Relaxed structures: AgAlTe2

Hydrostatic pressure was applied to AgAlTe2. The atoms and the lattice relaxed at each pressure.

AgAlTe2 (I-42d), at 1.5 GPa, relaxed in HSE06 (VASP):
{"group": "I-42d", "cell": {"a": 6.317, "c": 11.97}, "sites": [["Ag", "4a", 0, 0, 0], ["Al", "4b", 0, 0, 0.5], ["Te", "8d", 0.2278, 0.75, 0.625]]}

AgAlTe2 (I-42d), at 1.5 GPa, relaxed in PBEsol (Quantum ESPRESSO):
{"group": "I-42d", "cell": {"a": 6.244, "c": 11.975}, "sites": [["Ag", "4a", 0, 0, 0], ["Al", "4b", 0, 0, 0.5], ["Te", "8d", 0.234, 0.75, 0.625]]}

AgAlTe2 (I-42d), at 1.5 GPa, relaxed in r2SCAN (VASP):
{"group": "I-42d", "cell": {"a": 6.31, "c": 11.971}, "sites": [["Ag", "4a", 0, 0, 0], ["Al", "4b", 0, 0, 0.5], ["Te", "8d", 0.2295, 0.75, 0.625]]}

AgAlTe2 (I-42d), at 1.5 GPa, relaxed in LDA (SIESTA):
{"group": "I-42d", "cell": {"a": 6.177, "c": 11.91}, "sites": [["Ag", "4a", 0, 0, 0], ["Al", "4b", 0, 0, 0.5], ["Te", "8d", 0.2359, 0.75, 0.625]]}

AgAlTe2 (I-42d), at 3 GPa, relaxed in HSE06 (VASP):
{"group": "I-42d", "cell": {"a": 6.265, "c": 11.851}, "sites": [["Ag", "4a", 0, 0, 0], ["Al", "4b", 0, 0, 0.5], ["Te", "8d", 0.2288, 0.75, 0.625]]}

AgAlTe2 (I-42d), at 3 GPa, relaxed in PBEsol (Quantum ESPRESSO):
{"group": "I-42d", "cell": {"a": 6.199, "c": 11.856}, "sites": [["Ag", "4a", 0, 0, 0], ["Al", "4b", 0, 0, 0.5], ["Te", "8d", 0.2343, 0.75, 0.625]]}

AgAlTe2 (I-42d), at 3 GPa, relaxed in r2SCAN (VASP):
{"group": "I-42d", "cell": {"a": 6.258, "c": 11.858}, "sites": [["Ag", "4a", 0, 0, 0], ["Al", "4b", 0, 0, 0.5], ["Te", "8d", 0.2303, 0.75, 0.625]]}

AgAlTe2 (I-42d), at 3 GPa, relaxed in LDA (SIESTA):
{"group": "I-42d", "cell": {"a": 6.139, "c": 11.8}, "sites": [["Ag", "4a", 0, 0, 0], ["Al", "4b", 0, 0, 0.5], ["Te", "8d", 0.2359, 0.75, 0.625]]}

AgAlTe2 (I-42d), at 4.5 GPa, relaxed in HSE06 (VASP):
{"group": "I-42d", "cell": {"a": 6.22, "c": 11.74}, "sites": [["Ag", "4a", 0, 0, 0], ["Al", "4b", 0, 0, 0.5], ["Te", "8d", 0.2296, 0.75, 0.625]]}

AgAlTe2 (I-42d), at 4.5 GPa, relaxed in PBEsol (Quantum ESPRESSO):
{"group": "I-42d", "cell": {"a": 6.16, "c": 11.746}, "sites": [["Ag", "4a", 0, 0, 0], ["Al", "4b", 0, 0, 0.5], ["Te", "8d", 0.2345, 0.75, 0.625]]}

AgAlTe2 (I-42d), at 4.5 GPa, relaxed in r2SCAN (VASP):
{"group": "I-42d", "cell": {"a": 6.216, "c": 11.747}, "sites": [["Ag", "4a", 0, 0, 0], ["Al", "4b", 0, 0, 0.5], ["Te", "8d", 0.2309, 0.75, 0.625]]}

AgAlTe2 (I-42d), at 4.5 GPa, relaxed in LDA (SIESTA):
{"group": "I-42d", "cell": {"a": 6.106, "c": 11.692}, "sites": [["Ag", "4a", 0, 0, 0], ["Al", "4b", 0, 0, 0.5], ["Te", "8d", 0.2358, 0.75, 0.625]]}
